Relaxed structures: ScCuO2

One point defect at a time was put into ScCuO2: Cu vacancy; Cu interstitial; Li interstitial. The perfect cell has 28 atoms. Its lattice was held, and the atoms relaxed.

A neutral Cu vacancy in ScCuO2 (R-3m), 28-atom cell, relaxed in PBEsol (VASP):
{"group": "R-3", "cell": {"a": 8.485, "c": 16.984}, "sites": [["Cu", "18f", 0.0368, 0.2184, 0.6668], ["O", "6c", 0, 0, 0.1088], ["O", "18f", 0.0434, 0.2358, 0.5606], ["O", "18f", 0.0472, 0.2376, 0.7731], ["Sc", "3b", 0, 0, 0.5], ["Sc", "18f", 0.048, 0.2327, 0.1617]]}

A neutral Cu interstitial in ScCuO2 (R-3m), 28-atom cell, relaxed in PBEsol (VASP):
{"group": "R3", "cell": {"a": 8.485, "c": 16.984}, "sites": [["Cu", "3a", 0, 0, 0.2872], ["Cu", "3a", 0, 0, 0.5859], ["Cu", "9b", 0.0542, 0.2363, 0.95], ["Cu", "9b", 0.1004, 0.7227, 0.2869], ["O", "3a", 0, 0, 0.1799], ["O", "3a", 0, 0, 0.3948], ["O", "9b", 0.0457, 0.2306, 0.8421], ["O", "9b", 0.0466, 0.2372, 0.058], ["O", "9b", 0.1295, 0.7172, 0.3929], ["O", "9b", 0.1419, 0.7165, 0.1806], ["Sc", "3a", 0, 0, 0.7699], ["Sc", "9b", 0.0467, 0.2405, 0.4518], ["Sc", "9b", 0.1446, 0.7154, 0.7869]]}

A neutral Li interstitial in ScCuO2 (R-3m), 28-atom cell, relaxed in PBEsol (VASP):
{"group": "R3", "cell": {"a": 8.485, "c": 16.984}, "sites": [["Cu", "3a", 0, 0, 0.2856], ["Cu", "9b", 0.0627, 0.2537, 0.9522], ["Cu", "9b", 0.0987, 0.7336, 0.2865], ["Li", "3a", 0, 0, 0.5675], ["O", "3a", 0, 0, 0.1786], ["O", "3a", 0, 0, 0.3928], ["O", "9b", 0.0437, 0.236, 0.8449], ["O", "9b", 0.047, 0.2339, 0.0597], ["O", "9b", 0.1378, 0.71, 0.3921], ["O", "9b", 0.1532, 0.7134, 0.1813], ["Sc", "3a", 0, 0, 0.7851], ["Sc", "9b", 0.0481, 0.243, 0.4457], ["Sc", "9b", 0.1408, 0.7123, 0.7896]]}
